ScTa3B4 (Pmm2)

ScTa3B4 was derived from TiTa3B4 (Pmm2) by replacing Ti by Sc.

The geometry is from r2SCAN (VASP, 520 eV cutoff) under symmetry constraints. Single-point runs followed with RPA@r2SCAN (VASP). Values from PBEsol (VASP) and the machine-learned potential MACE-MPA-0 follow a separate relaxation.

Computing times, on virtual CPUs of a shared AMD EPYC server
Method | k-points | One run
r2SCAN (VASP) | 12×12×5 | 2.7 min on 4 CPUs
PBEsol (VASP) | 12×12×5 | 2.7 min on 2 CPUs
RPA@r2SCAN (VASP) | n/a | 81 min on 16 CPUs
MACE-MPA-0 | n/a | under 1 s on 1 CPU
One run is the wall time to compute the 8-atom cell from scratch, at fixed geometry with those k-points, plus any analysis of its bands, orbitals and charges, which differs between methods. The RPA's time for a cell covers about twenty starts of its program, on the primitive cell and several k-meshes, which count as one run.

The RPA's numerical error is about 5 meV per atom in a crystal with a clear gap and 15 in one without, or at times three times that, so it doesn't resolve smaller differences. The density of states is a broadened average over interpolated bands, and can be 20% or more from the value at the Fermi level itself.

The crystal is orthorhombic (Pmm2). Its primitive cell in extended XYZ format, in Å:
8
Lattice="0 0 -3.1391 0 3.3345 0 8.9088 0 0" pbc="T T T"
B 6.238 0 0
B 1.869 1.667 0
B 5.191 0 -1.57
B 0.899 1.667 -1.57
Sc 8.869 0 0
Ta 4.44 1.667 0
Ta 2.597 0 -1.57
Ta 6.954 1.667 -1.57

Property | Method and value
Formation energy (eV/atom) | r2SCAN gives −0.755, PBEsol gives −0.755, RPA@r2SCAN gives −0.754, MACE-MPA-0 gives −0.716
Volume per atom (Å³) | r2SCAN gives 11.66, PBEsol gives 11.45, MACE-MPA-0 gives 11.63
Bulk modulus (GPa) | MACE-MPA-0 gives 247
Density of states at E_F (states/eV per atom) | r2SCAN gives 0.34, PBEsol gives 0.41

It has no band gap in r2SCAN, and the states at the Fermi level are mainly Ta d.

At 0 K, MACE-MPA-0 finds no imaginary vibration in a supercell of 32 atoms.